Computed properties of Hg2Zn6S5Se3 (P3m1)

Hg2Zn6S5Se3 was derived from Cd2Zn6S5Se3 (P3m1; itself made from ZnS by substitution) by replacing Cd by Hg.

Method
We optimised the atoms and lattice with plane-wave r2SCAN in our DFT code, keeping the symmetry. We then ran the hybrid HSE06 (our DFT code) on the result. For comparison we relaxed it with PBEsol (our DFT code).

Computing times, on virtual CPUs of a shared AMD EPYC server
Method | k-points | One run
r2SCAN (our DFT code) | 7×7×1 | 78 s on 1 CPU
PBEsol (our DFT code) | 7×7×1 | 47 s on 1 CPU
RS-DDH (VASP) | 4×4×1 | not given
HSE06 (our DFT code) | 4×4×1 | 1.7 min on 2 CPUs
One run is the wall time to compute the 16-atom cell from scratch, at fixed geometry with those k-points, plus any analysis of its bands, orbitals and charges, which differs between methods. One run of RS-DDH (VASP) leaves out the run for its permittivity. Semilocal runs correct the energies, forces and stresses of HSE06 (our DFT code) for a coarse k-mesh, and a single run's time leaves them out.

Spin-orbit coupling is left out of the properties listed below, though the crystal holds Hg. The formation energy's elemental references include the S8 molecule. The HSE06 k-mesh is coarse, which can put its gap about 0.05 eV off.

Properties
Property | Method and value
Band gap (eV) | r2SCAN gives 0.41, HSE06 gives 0.88, PBEsol gives 0.03
Formation energy (eV/atom) | r2SCAN gives −0.736, PBEsol gives −0.600
Volume per atom (Å³) | r2SCAN gives 22.22, PBEsol gives 21.79
Bulk modulus (GPa) | PBEsol gives 67
Harmonic-mean electron mass (m_e) | r2SCAN gives 0.112, HSE06 gives 0.155

In r2SCAN the gap is direct; the valence edge is mainly Se p. LMBJ in the program VASP has no result, as it failed a test of convergence.

Stability
At 0 K, r2SCAN finds a vibration that is very soft or unstable, though PBEsol in the program Quantum ESPRESSO finds no imaginary vibration at the zone centre.

Structure
The crystal is trigonal (P3m1). Its primitive cell in extended XYZ format, in Å:
16
Lattice="3.9528 0 0 -1.9764 3.4232 0 0 0 26.2719" pbc="T T T"
S 1.976 1.141 25.613
S 1.976 1.141 8.742
S 0 2.282 22.566
S 0 2.282 11.77
S 0 0 2.387
Zn 0 2.282 20.236
Zn 0 2.282 3.099
Zn 0 0 0.058
Zn 1.976 1.141 23.284
Zn 1.976 1.141 6.414
Zn 0 2.282 9.452
Se 0 0 15.469
Se 0 2.282 5.544
Se 1.976 1.141 19.371
Hg 0 0 12.854
Hg 1.976 1.141 16.759